Relaxed structures: Ag2InF5

In Ag2InF5, every F atom was replaced by H, Cl or Br. Each began in the structure of Ag2InF5, and the atoms and the lattice relaxed within its symmetry.

Ag2InF5 (Cmcm), unstable to distortion according to a learned potential, relaxed in PBEsol (GPAW):
{"group": "Cmcm", "cell": {"a": 4.232, "b": 12.499, "c": 10.365}, "sites": [["Ag", "8f", 0, 0.1191, 0.6123], ["F", "4c", 0, 0.303, 0.75], ["F", "8f", 0, 0.065, 0.1101], ["F", "8f", 0, 0.3, 0.1104], ["In", "4c", 0, 0.1803, 0.25]]}
